Cd2SbBr (R-3m)

Cd2SbBr was derived from Zn2AsBr (R-3m; itself made from SnTe by substitution) by replacing As by Sb, then replacing Zn by Cd.

r2SCAN: meta-GGA DFT (VASP), gave the structure
PBE: plane-wave DFT (VASP), relaxed for itself
PET-OMat-S: machine-learned potential, relaxed for itself

Computing times, on virtual CPUs of a shared server
Method | k-points | One run
r2SCAN (VASP) | 10×10×10 | not given
r2SCAN (GPAW) | 10×10×10 | 11 min on 4 CPUs
PBE (VASP) | 10×10×10 | not given
TPSS (VASP) | 10×10×10 | not given
PET-OMat-S | n/a | under 1 s on 1 CPU
One run is the wall time to compute the 4-atom cell from scratch, at fixed geometry with those k-points, plus any analysis of its bands, orbitals and charges, which differs between methods.

A machine-learned potential finds that this structure, once disturbed, distorts and gains at least 37 meV per atom. The density of states is a broadened average over interpolated bands, and can be 20% or more from the value at the Fermi level itself. The formation energy's elemental references include the Br2 molecule. The Fermi velocity is from interpolated bands, which at times puts it 10 to 20% too low.

The crystal is trigonal (R-3m). Its primitive cell in extended XYZ format, in Å:
4
Lattice="-2.1729 3.7636 0 2.1729 3.7636 0 -2.1729 -1.2545 -6.9051" pbc="T T T"
Cd 0 2.509 -1.974
Cd -2.173 3.764 -4.931
Sb -2.173 1.255 -3.453
Br 0 0 0

Formation energy (eV/atom): r2SCAN gives −0.362, PBE gives −0.262, PET-OMat-S gives −0.276
Volume per atom (Å³): r2SCAN gives 28.24, PBE gives 29.15, PET-OMat-S gives 29.27
Density of states at E_F (states/eV per atom): r2SCAN gives 0.24, PBE gives 0.28
Highest phonon at Γ (cm⁻¹): PET-OMat-S gives 113
Mean Fermi velocity (10⁵ m/s): r2SCAN gives 7.1, PBE gives 6.9

It has no band gap in r2SCAN, and the states at the Fermi level are mainly Sb p and Cd s.

At 0 K, local-orbital PBE in the program SIESTA finds no imaginary vibration at the zone centre, though PET-OMat-S finds almost no stiffness against one strain.